Relaxed structures: Cd5HgS2Se4

The amount of In in Cd5HgS2Se4 was varied, by putting it in place of one Cd atom (site 4 of 5) in cells of 48 and 12 atoms. In each cell the atoms and the lattice relaxed.

In substituting for Cd (site 4 of 5) in Cd5HgS2Se4 (P3m1), 5% In, relaxed in PBE (VASP):
{"group": "P3m1", "cell": {"a": 8.69, "c": 21.264}, "sites": [["Cd", "1a", 0, 0, 0.1695], ["Cd", "1a", 0, 0, 0.4967], ["Cd", "1b", "1/3", "2/3", 0], ["Cd", "1b", "1/3", "2/3", 0.6676], ["Cd", "3d", 0.0002, 0.5001, 0.4973], ["Cd", "3d", 0.0052, 0.5026, 0.8422], ["Cd", "3d", 0.333, 0.1665, 0.6668], ["Cd", "3d", 0.3369, 0.1684, 0.9988], ["Cd", "3d", 0.5003, 0.0006, 0.1691], ["Hg", "1b", "1/3", "2/3", 0.3258], ["Hg", "3d", 0.3336, 0.1668, 0.3259], ["In", "1a", 0, 0, 0.839], ["S", "1a", 0, 0, 0.2898], ["S", "1a", 0, 0, 0.9591], ["S", "3d", 0.001, 0.5005, 0.9621], ["S", "3d", 0.5001, 0.0002, 0.2896], ["Se", "1a", 0, 0, 0.6251], ["Se", "1b", "1/3", "2/3", 0.1252], ["Se", "1b", "1/3", "2/3", 0.455], ["Se", "1b", "1/3", "2/3", 0.7952], ["Se", "3d", 0.0001, 0.5, 0.6255], ["Se", "3d", 0.3326, 0.1663, 0.1242], ["Se", "3d", 0.3336, 0.1668, 0.4551], ["Se", "3d", 0.334, 0.167, 0.7963]]}

In substituting for Cd (site 4 of 5) in Cd5HgS2Se4 (P3m1), 20% In, relaxed in PBE (VASP):
12
Lattice="4.3731 0 0 -2.1866 3.7873 0 0 0 21.4329" pbc="T T T"
Cd 0 2.525 0.068
Se 0 2.525 2.741
Cd 2.187 1.262 3.663
S 2.187 1.262 6.235
Hg 0 2.525 6.988
Se 0 2.525 9.728
Cd 2.187 1.262 10.608
Se 2.187 1.262 13.326
Cd 0 2.525 14.204
Se 0 2.525 16.966
In 2.187 1.262 18.049
S 2.187 1.262 20.699
